Relaxed structures: LiSr3SbO6

One point defect at a time was put into LiSr3SbO6: Sr vacancy; Li-on-Sr antisite. The perfect cell has 44 atoms. Its lattice was held, and the atoms relaxed.

A neutral Sr vacancy in LiSr3SbO6 (R-3c), 44-atom cell, spin-polarized, relaxed in PBE:
{"group": "C2", "cell": {"a": 16.132, "b": 9.879, "c": 9.458, "beta": 122.21}, "sites": [["Li", "2a", 0, 0.8128, 0], ["Li", "2b", 0, 0.3704, 0.5], ["Li", "4c", 0.2455, 0.381, 0.2414], ["O", "4c", 0.011, 0.4402, 0.7241], ["O", "4c", 0.0167, 0.9381, 0.2553], ["O", "4c", 0.0861, 0.2116, 0.4577], ["O", "4c", 0.0886, 0.7187, 0.9528], ["O", "4c", 0.1021, 0.7787, 0.6682], ["O", "4c", 0.1045, 0.2673, 0.1815], ["O", "4c", 0.1533, 0.4735, 0.5875], ["O", "4c", 0.154, 0.9848, 0.0785], ["O", "4c", 0.1626, 0.0467, 0.7954], ["O", "4c", 0.1811, 0.5319, 0.3222], ["O", "4c", 0.2327, 0.3203, 0.0073], ["O", "4c", 0.2329, 0.8033, 0.4897], ["Sb", "4c", 0.1251, 0.8815, 0.8736], ["Sb", "4c", 0.1269, 0.374, 0.3782], ["Sr", "2b", 0, 0.0248, 0.5], ["Sr", "4c", 0.0732, 0.695, 0.3933], ["Sr", "4c", 0.0751, 0.2108, 0.9066], ["Sr", "4c", 0.1709, 0.553, 0.8528], ["Sr", "4c", 0.1739, 0.0484, 0.3483], ["Sr", "4c", 0.2487, 0.7246, 0.2454]]}

A neutral Li-on-Sr antisite in LiSr3SbO6 (R-3c), 44-atom cell, spin-polarized, relaxed in PBE:
{"group": "C2", "cell": {"a": 16.132, "b": 9.879, "c": 9.458, "beta": 122.21}, "sites": [["Li", "2a", 0, 0.6049, 0], ["Li", "2a", 0, 0.8887, 0], ["Li", "2b", 0, 0.3699, 0.5], ["Li", "4c", 0.2458, 0.876, 0.7417], ["O", "4c", 0.0153, 0.4327, 0.731], ["O", "4c", 0.0168, 0.9381, 0.2538], ["O", "4c", 0.0802, 0.7088, 0.9466], ["O", "4c", 0.0896, 0.2091, 0.4619], ["O", "4c", 0.1017, 0.2629, 0.178], ["O", "4c", 0.1019, 0.7724, 0.6709], ["O", "4c", 0.1445, 0.974, 0.0762], ["O", "4c", 0.154, 0.4741, 0.5839], ["O", "4c", 0.1647, 0.5368, 0.2987], ["O", "4c", 0.1661, 0.0368, 0.7994], ["O", "4c", 0.2334, 0.8098, 0.5026], ["O", "4c", 0.2363, 0.3084, 0.9986], ["Sb", "4c", 0.1233, 0.8735, 0.8737], ["Sb", "4c", 0.1244, 0.3734, 0.3735], ["Sr", "2b", 0, 0.0255, 0.5], ["Sr", "4c", 0.074, 0.6951, 0.3978], ["Sr", "4c", 0.0763, 0.2064, 0.9061], ["Sr", "4c", 0.1733, 0.5465, 0.8531], ["Sr", "4c", 0.1753, 0.0481, 0.3517], ["Sr", "4c", 0.2474, 0.7224, 0.248]]}
